Crystal record: Y6Lu2O (Fm-3m)

Y6Lu2O was derived from Y6In2O (Fm-3m) by replacing In by Ga, then replacing Ga by Lu.

Structure relaxed by r2SCAN in the program VASP. Relaxed separately: PBEsol (VASP) and the machine-learned potential SevenNet-l3i5.

Computing times, on virtual CPUs of a shared Intel Xeon server
Method | k-points | One run
r2SCAN (VASP) | 6×6×6 | 6.6 min on 2 CPUs
PBEsol (VASP) | 6×6×6 | 3.9 min on 1 CPU
r2SCAN+rVV10 (VASP) | 6×6×6 | 9.9 min on 2 CPUs
MS1 (VASP) | 6×6×6 | 2.8 min on 8 CPUs
SevenNet-l3i5 | n/a | under 1 s on 1 CPU
One run is the wall time to compute the 9-atom cell from scratch, at fixed geometry with those k-points, plus any analysis of its bands, orbitals and charges, which differs between methods.

The density of states is a broadened average over interpolated bands, and can be 20% or more from the value at the Fermi level itself.

data_Y6Lu2O
_symmetry_space_group_name_H-M 'Fm-3m'
_symmetry_Int_Tables_number 225
_cell_length_a 10.044
_cell_length_b 10.044
_cell_length_c 10.044
_cell_angle_alpha 90
_cell_angle_beta 90
_cell_angle_gamma 90
loop_
_atom_site_label
_atom_site_fract_x
_atom_site_fract_y
_atom_site_fract_z
O1 0 0 0
Y1 0 0 0.2399
Lu1 0.25 0.25 0.25

Method | Formation energy (eV/atom) | Volume per atom (Å³) | Bulk modulus (GPa) | Density of states within 0.4 eV of E_F (states/eV per atom)
r2SCAN | −0.648 | 28.15 | n/a | 1.25
PBEsol | −0.640 | 26.51 | n/a | 1.18
SevenNet-l3i5 | −0.714 | 27.95 | 48 | n/a

It has no band gap in r2SCAN, and the states at the Fermi level are mainly Y d and Y p.

At 0 K, SevenNet-l3i5 finds no imaginary vibration in a supercell of 72 atoms.